Relaxed structures: Tl2Ga2SSe3

The amount of P in Tl2Ga2SSe3 was varied, by putting it in place of one Se atom (site 2 of 3) in cells of 32 and 16 atoms. In each cell the atoms and the lattice relaxed.

P substituting for Se (site 2 of 3) in Tl2Ga2SSe3 (P3m1), 8.33% P, spin-polarized, relaxed in PBE+D3(BJ):
{"group": "P3m1", "cell": {"a": 7.812, "c": 16.083}, "sites": [["Ga", "1a", 0, 0, 0.8385], ["Ga", "1b", "1/3", "2/3", 0.1656], ["Ga", "3d", 0.3123, 0.1562, 0.1611], ["Ga", "3d", 0.5003, 0.0005, 0.8379], ["P", "1a", 0, 0, 0.0954], ["S", "1a", 0, 0, 0.4081], ["S", "3d", 0.5009, 0.0018, 0.4082], ["Se", "1b", "1/3", "2/3", 0.5841], ["Se", "1b", "1/3", "2/3", 0.9065], ["Se", "3d", 0.3325, 0.1662, 0.5839], ["Se", "3d", 0.3332, 0.1666, 0.9072], ["Se", "3d", 0.5006, 0.0012, 0.1006], ["Tl", "1a", 0, 0, 0.6749], ["Tl", "1b", "1/3", "2/3", 0.3299], ["Tl", "3d", 0.3331, 0.1665, 0.3261], ["Tl", "3d", 0.5003, 0.0007, 0.674]]}

P substituting for Se (site 2 of 3) in Tl2Ga2SSe3 (P3m1), 16.7% P, spin-polarized, relaxed in PBE+D3(BJ):
16
Lattice="3.9147 0 0 -1.9574 3.3902 0 0 0 31.8095" pbc="T T T"
P 0 0 1.735
Ga 1.957 1.13 2.311
Tl 1.957 1.13 5.066
S 0 0 6.376
Se 1.957 1.13 9.13
Tl 0 0 10.587
Ga 0 0 13.225
Se 1.957 1.13 14.342
Se 0 0 17.432
Ga 1.957 1.13 18.544
Tl 1.957 1.13 21.188
S 0 0 22.467
Se 1.957 1.13 25.33
Tl 0 0 26.785
Ga 0 0 29.423
Se 1.957 1.13 30.536
